Relaxed structures: BeP2

In BeP2, one P atom in 32 (site 2 of 5) was replaced by Mg, Br or In. All runs used one cell of 48 atoms, in which the atoms and the lattice relaxed.

Mg substituting for P (site 2 of 5) in BeP2 (C2/c), 1 in 32, spin-polarized, relaxed in r2SCAN:
{"group": "C2", "cell": {"a": 15.846, "b": 10.122, "c": 10.097, "beta": 107.95}, "sites": [["Be", "4c", 0.0841, 0.8156, 0.6687], ["Be", "4c", 0.0864, 0.3092, 0.1678], ["Be", "4c", 0.0889, 0.0668, 0.4196], ["Be", "4c", 0.1039, 0.5339, 0.9015], ["Be", "4c", 0.161, 0.1853, 0.8322], ["Be", "4c", 0.1622, 0.4388, 0.5791], ["Be", "4c", 0.1646, 0.9421, 0.0829], ["Be", "4c", 0.1646, 0.6894, 0.339], ["Mg", "2a", 0, 0.6868, 0], ["P", "2a", 0, 0.1911, 0], ["P", "2b", 0, 0.1829, 0.5], ["P", "2b", 0, 0.6927, 0.5], ["P", "4c", 0.0004, 0.4352, 0.2475], ["P", "4c", 0.0038, 0.9431, 0.2598], ["P", "4c", 0.0822, 0.0598, 0.9161], ["P", "4c", 0.0833, 0.5622, 0.4178], ["P", "4c", 0.0843, 0.3114, 0.6644], ["P", "4c", 0.0941, 0.8222, 0.1843], ["P", "4c", 0.1628, 0.6935, 0.8317], ["P", "4c", 0.1654, 0.9378, 0.5848], ["P", "4c", 0.1664, 0.19, 0.3294], ["P", "4c", 0.1672, 0.4341, 0.0866], ["P", "4c", 0.2474, 0.5604, 0.7503], ["P", "4c", 0.2489, 0.3123, 0.5001], ["P", "4c", 0.2493, 0.8115, 0.0059], ["P", "4c", 0.2496, 0.0684, 0.7491]]}

Mg substituting for P (site 2 of 5) in BeP2 (C2/c), 1 in 32, spin-polarized, relaxed in PBEsol (doubtful):
{"group": "C2", "cell": {"a": 15.775, "b": 10.033, "c": 10.042, "beta": 107.97}, "sites": [["Be", "4c", 0.0844, 0.8157, 0.6683], ["Be", "4c", 0.0862, 0.3099, 0.1676], ["Be", "4c", 0.0889, 0.0666, 0.42], ["Be", "4c", 0.1064, 0.5323, 0.8987], ["Be", "4c", 0.161, 0.1864, 0.8325], ["Be", "4c", 0.1624, 0.4393, 0.5797], ["Be", "4c", 0.1642, 0.9415, 0.082], ["Be", "4c", 0.1652, 0.6897, 0.3396], ["Mg", "2a", 0, 0.6761, 0], ["P", "2a", 0, 0.1927, 0], ["P", "2b", 0, 0.1818, 0.5], ["P", "2b", 0, 0.6946, 0.5], ["P", "4c", 0.0012, 0.4366, 0.2463], ["P", "4c", 0.0035, 0.9425, 0.2601], ["P", "4c", 0.0827, 0.06, 0.9164], ["P", "4c", 0.0842, 0.5631, 0.4186], ["P", "4c", 0.0846, 0.3122, 0.6653], ["P", "4c", 0.0934, 0.8201, 0.183], ["P", "4c", 0.1629, 0.6934, 0.8303], ["P", "4c", 0.1651, 0.1902, 0.329], ["P", "4c", 0.1651, 0.9382, 0.5845], ["P", "4c", 0.1665, 0.4355, 0.0867], ["P", "4c", 0.2483, 0.5588, 0.7503], ["P", "4c", 0.2483, 0.3127, 0.5009], ["P", "4c", 0.2494, 0.8119, 0.0066], ["P", "4c", 0.2495, 0.0709, 0.749]]}

Mg substituting for P (site 2 of 5) in BeP2 (C2/c), 1 in 32, spin-polarized, relaxed in r2SCAN+rVV10:
{"group": "C2", "cell": {"a": 15.811, "b": 10.1, "c": 10.076, "beta": 107.93}, "sites": [["Be", "4c", 0.084, 0.8157, 0.6686], ["Be", "4c", 0.0863, 0.3092, 0.1678], ["Be", "4c", 0.0889, 0.0668, 0.4196], ["Be", "4c", 0.104, 0.5339, 0.9015], ["Be", "4c", 0.161, 0.1854, 0.8322], ["Be", "4c", 0.1623, 0.4388, 0.5792], ["Be", "4c", 0.1646, 0.9421, 0.0829], ["Be", "4c", 0.1647, 0.6894, 0.339], ["Mg", "2a", 0, 0.6856, 0], ["P", "2a", 0, 0.1914, 0], ["P", "2b", 0, 0.1826, 0.5], ["P", "2b", 0, 0.6929, 0.5], ["P", "4c", 0.0005, 0.4353, 0.2473], ["P", "4c", 0.0038, 0.9431, 0.2598], ["P", "4c", 0.0823, 0.0598, 0.9162], ["P", "4c", 0.0835, 0.5623, 0.418], ["P", "4c", 0.0844, 0.3114, 0.6645], ["P", "4c", 0.094, 0.8219, 0.1841], ["P", "4c", 0.1626, 0.6937, 0.8317], ["P", "4c", 0.1653, 0.9379, 0.5847], ["P", "4c", 0.1663, 0.19, 0.3293], ["P", "4c", 0.1671, 0.4343, 0.0867], ["P", "4c", 0.2473, 0.5603, 0.7504], ["P", "4c", 0.2488, 0.3123, 0.5003], ["P", "4c", 0.2493, 0.8116, 0.006], ["P", "4c", 0.2496, 0.0687, 0.749]]}

Br substituting for P (site 2 of 5) in BeP2 (C2/c), 1 in 32, relaxed in r2SCAN:
{"group": "C2", "cell": {"a": 15.86, "b": 10.108, "c": 10.106, "beta": 107.91}, "sites": [["Be", "4c", 0.0852, 0.8123, 0.6687], ["Be", "4c", 0.0865, 0.3099, 0.1676], ["Be", "4c", 0.0897, 0.0668, 0.4208], ["Be", "4c", 0.0919, 0.5508, 0.9131], ["Be", "4c", 0.1616, 0.1844, 0.8321], ["Be", "4c", 0.1627, 0.4376, 0.5793], ["Be", "4c", 0.1649, 0.9427, 0.0812], ["Be", "4c", 0.1654, 0.6848, 0.3417], ["Br", "2a", 0, 0.6674, 0], ["P", "2a", 0, 0.1912, 0], ["P", "2b", 0, 0.1834, 0.5], ["P", "2b", 0, 0.6913, 0.5], ["P", "4c", 0.0006, 0.4342, 0.7531], ["P", "4c", 0.0025, 0.9426, 0.2601], ["P", "4c", 0.0823, 0.0599, 0.9169], ["P", "4c", 0.0827, 0.5599, 0.4176], ["P", "4c", 0.0846, 0.3112, 0.6652], ["P", "4c", 0.1064, 0.8404, 0.2088], ["P", "4c", 0.1636, 0.6912, 0.8324], ["P", "4c", 0.1655, 0.9368, 0.5851], ["P", "4c", 0.1657, 0.1883, 0.3275], ["P", "4c", 0.1671, 0.4334, 0.0839], ["P", "4c", 0.2478, 0.5591, 0.7506], ["P", "4c", 0.2483, 0.3107, 0.4989], ["P", "4c", 0.249, 0.8105, 0.0055], ["P", "4c", 0.25, 0.566, 0.2498]]}

Br substituting for P (site 2 of 5) in BeP2 (C2/c), 1 in 32, relaxed in PBEsol:
{"group": "C2", "cell": {"a": 15.767, "b": 10.034, "c": 10.041, "beta": 107.87}, "sites": [["Be", "4c", 0.0851, 0.8122, 0.6686], ["Be", "4c", 0.0863, 0.31, 0.1674], ["Be", "4c", 0.0898, 0.0666, 0.4207], ["Be", "4c", 0.0913, 0.5528, 0.9138], ["Be", "4c", 0.1616, 0.1842, 0.8321], ["Be", "4c", 0.163, 0.4372, 0.58], ["Be", "4c", 0.1652, 0.9423, 0.0807], ["Be", "4c", 0.166, 0.6832, 0.3424], ["Br", "2a", 0, 0.6739, 0], ["P", "2a", 0, 0.1923, 0], ["P", "2b", 0, 0.1824, 0.5], ["P", "2b", 0, 0.6923, 0.5], ["P", "4c", 0.0005, 0.4347, 0.7546], ["P", "4c", 0.0025, 0.9424, 0.2613], ["P", "4c", 0.0828, 0.0595, 0.9171], ["P", "4c", 0.0833, 0.5593, 0.4183], ["P", "4c", 0.0852, 0.311, 0.6661], ["P", "4c", 0.1073, 0.8389, 0.2093], ["P", "4c", 0.1635, 0.6915, 0.8323], ["P", "4c", 0.1647, 0.9365, 0.5842], ["P", "4c", 0.1651, 0.1881, 0.327], ["P", "4c", 0.1661, 0.4341, 0.0837], ["P", "4c", 0.248, 0.5574, 0.7507], ["P", "4c", 0.2483, 0.3103, 0.5003], ["P", "4c", 0.2496, 0.8106, 0.0068], ["P", "4c", 0.2498, 0.0668, 0.7498]]}

Br substituting for P (site 2 of 5) in BeP2 (C2/c), 1 in 32, relaxed in r2SCAN+rVV10:
{"group": "C2", "cell": {"a": 15.827, "b": 10.083, "c": 10.084, "beta": 107.89}, "sites": [["Be", "4c", 0.0852, 0.8124, 0.6686], ["Be", "4c", 0.0864, 0.31, 0.1675], ["Be", "4c", 0.0897, 0.0668, 0.4208], ["Be", "4c", 0.0917, 0.5513, 0.9132], ["Be", "4c", 0.1616, 0.1843, 0.8321], ["Be", "4c", 0.1628, 0.4375, 0.5795], ["Be", "4c", 0.165, 0.9425, 0.0811], ["Be", "4c", 0.1656, 0.6844, 0.3419], ["Br", "2a", 0, 0.6691, 0], ["P", "2a", 0, 0.1913, 0], ["P", "2b", 0, 0.1833, 0.5], ["P", "2b", 0, 0.6915, 0.5], ["P", "4c", 0.0006, 0.4343, 0.7534], ["P", "4c", 0.0025, 0.9425, 0.2602], ["P", "4c", 0.0824, 0.0597, 0.917], ["P", "4c", 0.0829, 0.5598, 0.4177], ["P", "4c", 0.0847, 0.3111, 0.6654], ["P", "4c", 0.1065, 0.8399, 0.2089], ["P", "4c", 0.1636, 0.6914, 0.8324], ["P", "4c", 0.1654, 0.9367, 0.5849], ["P", "4c", 0.1655, 0.1882, 0.3273], ["P", "4c", 0.1669, 0.4336, 0.0839], ["P", "4c", 0.2478, 0.5588, 0.7507], ["P", "4c", 0.2483, 0.3106, 0.499], ["P", "4c", 0.2491, 0.8105, 0.0057], ["P", "4c", 0.25, 0.0661, 0.7501]]}

In substituting for P (site 2 of 5) in BeP2 (C2/c), 1 in 32, relaxed in r2SCAN:
{"group": "C2", "cell": {"a": 15.803, "b": 10.187, "c": 10.069, "beta": 107.83}, "sites": [["Be", "4c", 0.0837, 0.8149, 0.6695], ["Be", "4c", 0.0873, 0.3076, 0.1689], ["Be", "4c", 0.0895, 0.0673, 0.4205], ["Be", "4c", 0.0961, 0.5359, 0.9092], ["Be", "4c", 0.1618, 0.1857, 0.8318], ["Be", "4c", 0.1618, 0.4386, 0.5783], ["Be", "4c", 0.1639, 0.6894, 0.3372], ["Be", "4c", 0.166, 0.9452, 0.0825], ["In", "2a", 0, 0.6858, 0], ["P", "2a", 0, 0.1914, 0], ["P", "2b", 0, 0.1829, 0.5], ["P", "2b", 0, 0.6917, 0.5], ["P", "4c", 0.0003, 0.4324, 0.2478], ["P", "4c", 0.0032, 0.9461, 0.261], ["P", "4c", 0.0825, 0.0613, 0.9159], ["P", "4c", 0.083, 0.5616, 0.4163], ["P", "4c", 0.0843, 0.3109, 0.6636], ["P", "4c", 0.0953, 0.8289, 0.1861], ["P", "4c", 0.1597, 0.6921, 0.8339], ["P", "4c", 0.1653, 0.9374, 0.5853], ["P", "4c", 0.168, 0.1888, 0.3296], ["P", "4c", 0.1682, 0.4308, 0.0862], ["P", "4c", 0.2451, 0.5607, 0.7509], ["P", "4c", 0.2479, 0.8103, 0.0059], ["P", "4c", 0.2494, 0.3118, 0.5005], ["P", "4c", 0.2499, 0.5664, 0.2497]]}

In substituting for P (site 2 of 5) in BeP2 (C2/c), 1 in 32, relaxed in PBEsol:
{"group": "C2", "cell": {"a": 15.699, "b": 10.126, "c": 10.009, "beta": 107.78}, "sites": [["Be", "4c", 0.0835, 0.8149, 0.6693], ["Be", "4c", 0.0872, 0.3076, 0.1688], ["Be", "4c", 0.0898, 0.0673, 0.4209], ["Be", "4c", 0.0964, 0.536, 0.909], ["Be", "4c", 0.1618, 0.1862, 0.8318], ["Be", "4c", 0.162, 0.4386, 0.5787], ["Be", "4c", 0.1642, 0.6888, 0.3374], ["Be", "4c", 0.1662, 0.9455, 0.0819], ["In", "2a", 0, 0.6843, 0], ["P", "2a", 0, 0.1927, 0], ["P", "2b", 0, 0.1816, 0.5], ["P", "2b", 0, 0.6928, 0.5], ["P", "4c", 0.0007, 0.4325, 0.2469], ["P", "4c", 0.0033, 0.9463, 0.2622], ["P", "4c", 0.0829, 0.0613, 0.9158], ["P", "4c", 0.0837, 0.5616, 0.4167], ["P", "4c", 0.0847, 0.3107, 0.664], ["P", "4c", 0.0961, 0.8285, 0.1865], ["P", "4c", 0.1588, 0.6925, 0.8338], ["P", "4c", 0.1647, 0.9374, 0.5848], ["P", "4c", 0.1676, 0.1886, 0.3291], ["P", "4c", 0.1677, 0.431, 0.0864], ["P", "4c", 0.2448, 0.5594, 0.7512], ["P", "4c", 0.2478, 0.8104, 0.007], ["P", "4c", 0.2493, 0.3116, 0.5017], ["P", "4c", 0.25, 0.0677, 0.7501]]}

In substituting for P (site 2 of 5) in BeP2 (C2/c), 1 in 32, relaxed in r2SCAN+rVV10:
{"group": "C2", "cell": {"a": 15.763, "b": 10.167, "c": 10.046, "beta": 107.8}, "sites": [["Be", "4c", 0.0836, 0.8149, 0.6694], ["Be", "4c", 0.0873, 0.3075, 0.1689], ["Be", "4c", 0.0895, 0.0673, 0.4206], ["Be", "4c", 0.0959, 0.5358, 0.9094], ["Be", "4c", 0.1619, 0.4386, 0.5784], ["Be", "4c", 0.1619, 0.1858, 0.8318], ["Be", "4c", 0.164, 0.6893, 0.3372], ["Be", "4c", 0.1661, 0.9453, 0.0824], ["In", "2a", 0, 0.6858, 0], ["P", "2a", 0, 0.1917, 0], ["P", "2b", 0, 0.1826, 0.5], ["P", "2b", 0, 0.6919, 0.5], ["P", "4c", 0.0004, 0.4324, 0.2477], ["P", "4c", 0.0032, 0.9462, 0.2612], ["P", "4c", 0.0827, 0.0613, 0.9159], ["P", "4c", 0.0831, 0.5616, 0.4164], ["P", "4c", 0.0844, 0.3108, 0.6637], ["P", "4c", 0.0955, 0.829, 0.1862], ["P", "4c", 0.1592, 0.6922, 0.834], ["P", "4c", 0.1652, 0.9374, 0.5852], ["P", "4c", 0.168, 0.1887, 0.3294], ["P", "4c", 0.1681, 0.4307, 0.0863], ["P", "4c", 0.2448, 0.5605, 0.751], ["P", "4c", 0.2478, 0.8103, 0.0061], ["P", "4c", 0.2494, 0.3117, 0.5007], ["P", "4c", 0.2499, 0.5666, 0.2498]]}
